Tetragonal Sc2CuO4 from first principles

Sc2CuO4 was derived from Bi2CuO4 (P4/ncc) by replacing Bi by Sc.

r2SCAN: meta-GGA DFT, gave the structure
HSE06: hybrid DFT, relaxed for itself
PBEsol: plane-wave DFT, relaxed for itself
SevenNet-0: machine-learned potential, relaxed for itself

Computing times, on virtual CPUs of a shared AMD EPYC server
Method | k-points | One run
r2SCAN | 4×4×5 | 85 s on 2 CPUs
PBEsol | 4×4×5 | 1.9 min on 1 CPU
r2SCAN+D3(BJ)-ATM | 4×4×5 | 2.8 min on 4 CPUs
HSE06 | 2×2×3 | 1.9 min on 2 CPUs
HISS | 2×2×3 | 1.7 min on 2 CPUs
SevenNet-0 | n/a | under 1 s on 1 CPU
PBEsol+DMFT (w2dynamics) | 6×6×6 | not given
One run is the wall time to compute the 28-atom cell from scratch, at fixed geometry with those k-points, plus any analysis of its bands, orbitals and charges, which differs between methods. Semilocal runs correct the energies, forces and stresses of HSE06 and HISS for a coarse k-mesh, and a single run's time leaves them out. DMFT's k-points and times are for primitive cells, which can have fewer atoms, and one run covers its bands and all the iterations of its loop.

The HSE06 k-mesh is coarse, which can put its gap about 0.05 eV off. The density of states is a broadened average over interpolated bands, and can be 20% or more from the value at the Fermi level itself. Bulk Sc2CuO4 was computed with parallel spins. At its relaxed geometry under PBEsol, the lower of two antiparallel starts ends about 25 meV per magnetic atom lower, so the moment, gap and stability given are not the ground state's.

The crystal is tetragonal, P4/ncc (No. 130, origin choice 1), with a = 7.474 Å, c = 5.612 Å. Its sites are O 16g (0.429, 0.247, 0.082); Cu 4c (1/2, 0, 0.058); Sc 8f (0.180, 0.180, 1/4).

At 0 K, r2SCAN finds no imaginary vibration at the zone centre.

Property | r2SCAN | HSE06 | PBEsol | SevenNet-0
Band gap (eV) | 0.67 | 2.69 | 0.00 | n/a
Formation energy (eV/atom) | −2.886 | −2.782 | −2.674 | −2.658
Spin moment per atom (μB) | 0.14 | 0.14 | 0.14 | n/a
Volume per atom (Å³) | 11.20 | 11.20 | 11.04 | 11.32
Bulk modulus (GPa) | n/a | n/a | 162 | 137
Density of states within 0.4 eV of E_F (states/eV per atom) | n/a | n/a | 0.14 | n/a
Shear modulus (GPa) | n/a | n/a | 73 | 66
Debye temperature from elasticity (K) | n/a | n/a | 591 | 563
Highest phonon at Γ (cm⁻¹) | 634 | n/a | 621 | 608

In r2SCAN the valence edge is mainly O p and Cu d; the conduction edge is mainly Cu d and O p. The hybrid HISS in a DFT program disagrees on the band gap, giving 3.56 eV. Dynamical mean-field theory (PBEsol+DMFT in w2dynamics; U = 9.4 eV and J = 0.98 eV on Cu d; a static U of 8 eV on O p) describes the paramagnet at 600 K. Such results depend on U and J, and a gap is typically 0.6 eV off. The paramagnet is an insulator, whose states are 35% Cu d just below the gap and 72% just above. It has a gap of about 2.0 eV and unscreened d moments of up to 0.8 μB.